Hg4ZnSe4Te (Imm2)

The starting structure is that of HgSe (F-43m), with 1/5 of the Se replaced by Te and 1/5 of the Hg replaced by Zn in one ordered arrangement.

VASP relaxed the cell in r2SCAN, with PBE PAW potentials (Zn, Se, Te, Hg), a 450 eV cutoff, Gaussian smearing of 0.02 eV. A copy was also relaxed with PBEsol (VASP) and the machine-learned potential PET-OMAD-S.

Computing times, on virtual CPUs of a shared Intel Xeon server
Method | k-points | One run
r2SCAN (VASP) | 6×6×6 | 6.3 min on 4 CPUs
PBEsol (VASP) | 6×6×6 | 5.9 min on 1 CPU
SCAN+rVV10 (VASP) | 6×6×6 | 6.7 min on 4 CPUs
PET-OMAD-S | n/a | under 1 s on 1 CPU
One run is the wall time to compute the 10-atom cell from scratch, at fixed geometry with those k-points, plus any analysis of its bands, orbitals and charges, which differs between methods.

The crystal is orthorhombic (Imm2). Its primitive cell in fractional coordinates:
a, b, c = 4.371, 4.345, 15.771 Å; α, β, γ = 97.92°, 82.03°, 90°
Zn 0.1946 0.8054 0.6108
Se 0.9513 0.5487 0.0975
Se 0.3504 0.1496 0.2992
Se 0.1534 0.3466 0.6932
Se 0.5521 0.9479 0.8959
Te 0.7424 0.7576 0.5151
Hg 0.0019 0.9981 0.9962
Hg 0.4012 0.5988 0.1977
Hg 0.8 0.2 0.4
Hg 0.6027 0.3973 0.7946

Formation energy (eV/atom): r2SCAN gives −0.315, PBEsol gives −0.247, PET-OMAD-S gives −0.251
Volume per atom (Å³): r2SCAN gives 29.37, PBEsol gives 28.72, PET-OMAD-S gives 28.59
Bulk modulus (GPa): PBEsol gives 51, PET-OMAD-S gives 50
Shear modulus (GPa): PBEsol gives 16, PET-OMAD-S gives 15
Debye temperature from elasticity (K): PBEsol gives 158, PET-OMAD-S gives 153
Highest TO phonon at Γ (cm⁻¹): PBEsol gives 189, PET-OMAD-S gives 191

It has no band gap in r2SCAN. The force field Stillinger-Weber disagrees on the highest TO phonon at Γ, giving 298 cm⁻¹.

At 0 K, PBEsol finds no imaginary vibration at the zone centre.